Crystal record: CaIrPd (Imma)

The starting structure is a calculated one from the Alexandria database (agm005697183).

How was it computed?
Our DFT code relaxed the cell in r2SCAN, with our DFT code's soft PAW datasets, plane waves to 500 eV, Gaussian smearing of 0.1 eV. A copy was also relaxed with PBEsol (our DFT code).

Computing times, on virtual CPUs of a shared AMD EPYC server
Method | k-points | One run
r2SCAN (our DFT code) | 9×9×9 | 82 s on 1 CPU
PBEsol (our DFT code) | 9×9×9 | 55 s on 1 CPU
v2-sregTM (VASP) | 9×9×9 | not given
LAK (VASP) | 9×9×9 | not given
HSE06 (our DFT code) | 7×7×7 | 47 s on 6 CPUs
One run is the wall time to compute the 6-atom cell from scratch, at fixed geometry with those k-points, plus any analysis of its bands, orbitals and charges, which differs between methods.

The plasma energy is the unscreened one, from the bands' slopes on the Fermi surface, which was sampled on a fine grid of its own, and not on the k-mesh. It is not the plasmon's energy, which is shifted by transitions between bands. Among metals that have been measured, Drude fits to optical data mostly come within 10% of such values for simple and noble metals. They are up to about 40% lower for transition metals and their compounds, and lower still for strongly correlated ones. The mean over directions is a root mean square. Spin-orbit coupling can matter with Ir: in tests on metals with 5d elements, it lowered the plasma energy by 5% typically and 17% at most. The resistivity is only the part that phonons cause in a perfect, ordered crystal, by the Boltzmann equation with harmonic phonons and no thermal expansion. In tests, half of 74 compounds measured 1.1 to 2 times r2SCAN's value, or 1.2 to 2.1 times PBEsol's, in part from their defects. A quarter measured more, carbides often several times as much, and a few about a third less than was computed. Spin-orbit coupling is left out, and can matter with Ir: in tests with Ta, W, Re, Ir and Pt, leaving it out put the resistivity 4 to 36% low. The mean over directions is the inverse of the mean conductivity, and is near a polycrystal's value.

Where are the atoms?
The crystal is orthorhombic, Imma (No. 74), with a = 5.126 Å, b = 5.427 Å, c = 7.855 Å. Its sites are Ca 4e (0, 1/4, 0.620); Pd 4a (0, 0, 0); Ir 4c (1/4, 1/4, 1/4).

What does the calculation predict?
Property | r2SCAN | PBEsol
Formation energy (eV/atom) | −0.583 | −0.511
Volume per atom (Å³) | 18.21 | 17.83
Resistivity from phonons at 300 K (mean over directions), in μΩ cm | 16.4 | 17.5
Drude plasma energy (mean over directions), in eV | 4.52 | 4.39

It has no band gap in r2SCAN, and the states at the Fermi level are mainly Ir d and Pd d. It has none in HSE06 either.

What is known of its stability?
At 0 K, r2SCAN finds no imaginary vibration in a supercell of 48 atoms.